Crystal record: ZrSnPt6 (Fm-3m)

This crystal was built from ZrPt3 (Pm-3m) by replacing 50% of the Zr by Sn in an ordered pattern.

We optimised the atoms and lattice with plane-wave r2SCAN in VASP, keeping the symmetry. For comparison we relaxed it with PBEsol (VASP).

Computing times, on virtual CPUs of a shared Intel Xeon server
Method | k-points | One run
r2SCAN (VASP) | 9×9×9 | 3.1 min on 1 CPU
PBEsol (VASP) | 9×9×9 | 87 s on 1 CPU
TPSS (VASP) | 9×9×9 | 3.9 min on 1 CPU
TM (VASP) | 9×9×9 | 3.6 min on 2 CPUs
One run is the wall time to compute the 8-atom cell from scratch, at fixed geometry with those k-points, plus any analysis of its bands, orbitals and charges, which differs between methods.

The thermal expansion is from quasi-harmonic theory to first order, for the perfect crystal. Against 74 measured crystals, r2SCAN's mean coefficient was typically 10% off, and one time in ten 30% or more. PBEsol's was no worse, at 9% and 21%. The phonons were computed in supercells, with k-meshes of their own and a smearing of 0.3 eV. The learned potential's expansion is only a rough guide: typically 10% off PBEsol's, and at times a third or more. A metal's electrons add a small part, which the learned potential leaves out. The heat capacity is that of harmonic phonons and any free electrons at the static lattice, with the work of expansion. Against 65 measured crystals, the heat capacity in r2SCAN or PBEsol was typically 1.5% off, and one time in ten 5% or more.

{"space_group": "Fm-3m (No. 225)", "abc_angstrom": [8.056, 8.056, 8.056], "angles": [90, 90, 90], "sites": [["Sn", "4a", 0, 0, 0], ["Zr", "4b", 0, 0, 0.5], ["Pt", "24d", 0, 0.25, 0.25]]}

Formation energy (eV/atom): r2SCAN gives −0.720, PBEsol gives −0.699
Volume per atom (Å³): r2SCAN gives 16.34, PBEsol gives 16.03
Mean linear thermal expansion coefficient at 300 K (10⁻⁶/K): r2SCAN gives 10.70, PBEsol gives 9.81
Heat capacity at constant pressure at 300 K (J/(K·mol of atoms)): r2SCAN gives 25.1, PBEsol gives 24.9

It has no band gap in r2SCAN, and the states at the Fermi level are mainly Pt d.

At 0 K, r2SCAN finds no imaginary vibration at the zone centre. Its r2SCAN energy of mixing from ZrPt3 and SnPt3 in the Pm-3m structure is +33 meV/atom.